Relaxed structures: BiSbTe3

A uniaxial stress strained BiSbTe3 along [1-100]. Positive strain is tensile. The atoms and the rest of the lattice relaxed, so that the only stress is the imposed one.

BiSbTe3 (R-3m), relaxed in PBE+D3(BJ) (VASP):
{"group": "R-3m", "cell": {"a": 4.329, "c": 60.098}, "sites": [["Bi", "6c", 0, 0, 0.2992], ["Sb", "6c", 0, 0, 0.1988], ["Te", "3a", 0, 0, 0], ["Te", "3b", 0, 0, 0.5], ["Te", "6c", 0, 0, 0.1064], ["Te", "6c", 0, 0, 0.3969]]}

BiSbTe3 (R-3m), -1.5% uniaxial strain along [1-100], relaxed in PBE+D3(BJ) (VASP):
{"group": "C2/m", "cell": {"a": 7.387, "b": 4.348, "c": 20.325, "beta": 97.53}, "sites": [["Bi", "4i", 0.2006, 0.5, 0.1023], ["Sb", "4i", 0.1988, 0, 0.5963], ["Te", "2a", 0, 0, 0], ["Te", "2d", 0, 0.5, 0.5], ["Te", "4i", 0.1032, 0.5, 0.8094], ["Te", "4i", 0.1062, 0, 0.3194]]}

BiSbTe3 (R-3m), +1.5% uniaxial strain along [1-100], relaxed in PBE+D3(BJ) (VASP):
{"group": "C2/m", "cell": {"a": 7.611, "b": 4.315, "c": 20.042, "beta": 96.74}, "sites": [["Bi", "4i", 0.2008, 0.5, 0.1026], ["Sb", "4i", 0.1989, 0, 0.5965], ["Te", "2a", 0, 0, 0], ["Te", "2d", 0, 0.5, 0.5], ["Te", "4i", 0.1031, 0.5, 0.8092], ["Te", "4i", 0.1066, 0, 0.3192]]}

BiSbTe3 (R-3m), +3% uniaxial strain along [1-100], relaxed in PBE+D3(BJ) (VASP):
{"group": "C2/m", "cell": {"a": 7.724, "b": 4.3, "c": 19.897, "beta": 96.37}, "sites": [["Bi", "4i", 0.201, 0.5, 0.1027], ["Sb", "4i", 0.1988, 0, 0.5966], ["Te", "2a", 0, 0, 0], ["Te", "2d", 0, 0.5, 0.5], ["Te", "4i", 0.1031, 0.5, 0.8092], ["Te", "4i", 0.107, 0, 0.3192]]}

BiSbTe3 (R-3m), +3% uniaxial strain along [1-100], other dimensions held, relaxed in PBE+D3(BJ) (VASP):
{"group": "C2/m", "cell": {"a": 7.724, "b": 4.329, "c": 20.197, "beta": 97.32}, "sites": [["Bi", "4i", 0.2028, 0.5, 0.1019], ["Sb", "4i", 0.2011, 0, 0.5959], ["Te", "2a", 0, 0, 0], ["Te", "2d", 0, 0.5, 0.5], ["Te", "4i", 0.0992, 0.5, 0.8111], ["Te", "4i", 0.1028, 0, 0.3208]]}
